Relaxed structures: Nb3Zr2W3

Shear strain was applied to Nb3Zr2W3 between [100] and [001]. The strain is the decrease of the right angle between them, in hundredths of a radian. Indices refer to the conventional cell of the ordered crystal (Immm). Only the atoms relaxed in the strained cells.

Nb3Zr2W3 (Immm), +1.2% shear strain between [100] and [001], relaxed in r2SCAN:
{"group": "C2/m", "cell": {"a": 18.82, "b": 4.754, "c": 3.285, "beta": 99.36}, "sites": [["Nb", "2a", 0, 0, 0], ["Nb", "4i", 0.1172, 0.5, 0.1168], ["W", "2d", 0, 0.5, 0.5], ["W", "4i", 0.1172, 0, 0.6163], ["Zr", "4i", 0.2417, 0, 0.2418]]}

Nb3Zr2W3 (Immm), +1.2% shear strain between [100] and [001], relaxed in PBEsol:
{"group": "C2/m", "cell": {"a": 18.705, "b": 4.697, "c": 3.248, "beta": 99.31}, "sites": [["Nb", "2a", 0, 0, 0], ["Nb", "4i", 0.1178, 0.5, 0.117], ["W", "2d", 0, 0.5, 0.5], ["W", "4i", 0.1184, 0, 0.6171], ["Zr", "4i", 0.2442, 0, 0.2442]]}

Nb3Zr2W3 (Immm), +1.2% shear strain between [100] and [001], relaxed in HSE06:
{"group": "C2/m", "cell": {"a": 18.767, "b": 4.774, "c": 3.27, "beta": 99.35}, "sites": [["Nb", "2a", 0, 0, 0], ["Nb", "4i", 0.1167, 0.5, 0.1156], ["W", "2d", 0, 0.5, 0.5], ["W", "4i", 0.1164, 0, 0.615], ["Zr", "4i", 0.2393, 0, 0.2393]]}

Nb3Zr2W3 (Immm), +2.4% shear strain between [100] and [001], relaxed in r2SCAN:
{"group": "C2/m", "cell": {"a": 18.782, "b": 4.754, "c": 3.285, "beta": 98.69}, "sites": [["Nb", "2a", 0, 0, 0], ["Nb", "4i", 0.1173, 0.5, 0.1164], ["W", "2d", 0, 0.5, 0.5], ["W", "4i", 0.1173, 0, 0.6155], ["Zr", "4i", 0.2419, 0, 0.2419]]}

Nb3Zr2W3 (Immm), +2.4% shear strain between [100] and [001], relaxed in PBEsol:
{"group": "C2/m", "cell": {"a": 18.667, "b": 4.697, "c": 3.248, "beta": 98.64}, "sites": [["Nb", "2a", 0, 0, 0], ["Nb", "4i", 0.1179, 0.5, 0.1162], ["W", "2d", 0, 0.5, 0.5], ["W", "4i", 0.1184, 0, 0.6159], ["Zr", "4i", 0.2443, 0, 0.2442]]}

Nb3Zr2W3 (Immm), +2.4% shear strain between [100] and [001], relaxed in HSE06:
{"group": "C2/m", "cell": {"a": 18.729, "b": 4.774, "c": 3.27, "beta": 98.68}, "sites": [["Nb", "2a", 0, 0, 0], ["Nb", "4i", 0.1168, 0.5, 0.1148], ["W", "2d", 0, 0.5, 0.5], ["W", "4i", 0.1164, 0, 0.6138], ["Zr", "4i", 0.2394, 0, 0.2395]]}

Nb3Zr2W3 (Immm), +3.6% shear strain between [100] and [001], relaxed in r2SCAN:
{"group": "C2/m", "cell": {"a": 18.745, "b": 4.754, "c": 3.285, "beta": 98.02}, "sites": [["Nb", "2a", 0, 0, 0], ["Nb", "4i", 0.1174, 0.5, 0.116], ["W", "2d", 0, 0.5, 0.5], ["W", "4i", 0.1174, 0, 0.6147], ["Zr", "4i", 0.242, 0, 0.2421]]}

Nb3Zr2W3 (Immm), +3.6% shear strain between [100] and [001], relaxed in PBEsol:
{"group": "C2/m", "cell": {"a": 18.63, "b": 4.697, "c": 3.248, "beta": 97.97}, "sites": [["Nb", "2a", 0, 0, 0], ["Nb", "4i", 0.118, 0.5, 0.1153], ["W", "2d", 0, 0.5, 0.5], ["W", "4i", 0.1185, 0, 0.6147], ["Zr", "4i", 0.2445, 0, 0.2444]]}

Nb3Zr2W3 (Immm), +3.6% shear strain between [100] and [001], relaxed in HSE06:
{"group": "C2/m", "cell": {"a": 18.692, "b": 4.774, "c": 3.27, "beta": 98.01}, "sites": [["Nb", "2a", 0, 0, 0], ["Nb", "4i", 0.117, 0.5, 0.1142], ["W", "2d", 0, 0.5, 0.5], ["W", "4i", 0.1165, 0, 0.6128], ["Zr", "4i", 0.2395, 0, 0.2397]]}
